Relaxed structures: La2NiSiS6

Hydrostatic pressure was applied to La2NiSiS6. The atoms and the lattice relaxed at each pressure.

La2NiSiS6 (P4/mmm), at 5 GPa, relaxed in PBEsol:
{"group": "P4/mmm", "cell": {"a": 4.465, "c": 8.888}, "sites": [["La", "2h", 0.5, 0.5, 0.2362], ["Ni", "1a", 0, 0, 0], ["S", "2e", 0, 0.5, 0.5], ["S", "2f", 0, 0.5, 0], ["S", "2g", 0, 0, 0.2503], ["Si", "1b", 0, 0, 0.5]]}

La2NiSiS6 (P4/mmm), at 10 GPa, relaxed in PBEsol:
{"group": "P4/mmm", "cell": {"a": 4.409, "c": 8.774}, "sites": [["La", "2h", 0.5, 0.5, 0.2369], ["Ni", "1a", 0, 0, 0], ["S", "2e", 0, 0.5, 0.5], ["S", "2f", 0, 0.5, 0], ["S", "2g", 0, 0, 0.2503], ["Si", "1b", 0, 0, 0.5]]}

La2NiSiS6 (P4/mmm), at 15 GPa, relaxed in PBEsol:
{"group": "P4/mmm", "cell": {"a": 4.361, "c": 8.676}, "sites": [["La", "2h", 0.5, 0.5, 0.2374], ["Ni", "1a", 0, 0, 0], ["S", "2e", 0, 0.5, 0.5], ["S", "2f", 0, 0.5, 0], ["S", "2g", 0, 0, 0.2504], ["Si", "1b", 0, 0, 0.5]]}
